Ga5Al3P6As2 (Cm)

The starting structure is that of GaP (F-43m), with 3/8 of the Ga replaced by Al and 1/4 of the P replaced by As in one ordered arrangement.

How was it computed?
r2SCAN: meta-GGA DFT (VASP), gave the structure
HSE06: hybrid DFT (VASP), at the r2SCAN geometry
PBEsol: plane-wave DFT (Quantum ESPRESSO), relaxed for itself

Computing times, on virtual CPUs of a shared AMD EPYC server
Method | k-points | One run
r2SCAN (VASP) | 7×7×2 | not given
PBEsol (Quantum ESPRESSO) | 7×7×2 | 5.8 min on 16 CPUs
HLE17 (VASP) | 7×7×2 | not given
rSCAN (GPAW) | 7×7×2 | not given
B1WC (VASP) | 4×4×1 | not given
HSE06 (VASP) | 4×4×1 | not given
One run is the wall time to compute the 16-atom cell from scratch, at fixed geometry with those k-points, plus any analysis of its bands, orbitals and charges, which differs between methods.

The formation energy's elemental references include orthorhombic P.

Where are the atoms?
Monoclinic, Cm (No. 8), with a = 12.920 Å, b = 3.897 Å, c = 13.504 Å, β = 100.0°
Al 2a (0.5007, 0, 0.7528), 2a (0.0055, 0, 0.5058), 2a (0.2527, 0, 0.3702)
P 2a (0.3139, 0, 0.7225), 2a (0.5648, 0, 0.5986), 2a (0.3100, 0, 0.2134), 2a (0.5606, 0, 0.0902), 2a (0.8118, 0, 0.9682), 2a (0.0627, 0, 0.8445)
Ga 2a (0.9986, 0, 0.9985), 2a (0.2497, 0, 0.8765), 2a (0.7504, 0, 0.6312), 2a (0.4955, 0, 0.2432), 2a (0.7472, 0, 0.1217)
As 2a (0.8145, 0, 0.4708), 2a (0.0615, 0, 0.3419)

What does the calculation predict?
Band gap (eV): r2SCAN gives 1.82, HSE06 gives 2.20, PBEsol gives 1.38
Formation energy (eV/atom): r2SCAN gives −0.575, PBEsol gives −0.433
Volume per atom (Å³): r2SCAN gives 20.92, PBEsol gives 20.82
Harmonic-mean hole mass (m_e): r2SCAN gives 0.26, PBEsol gives 0.23

In r2SCAN the gap is indirect; the valence edge is mainly P p and As p.

What is known of its stability?
At 0 K, the machine-learned potential PET-OMat-S finds no imaginary vibration in a supercell of 64 atoms.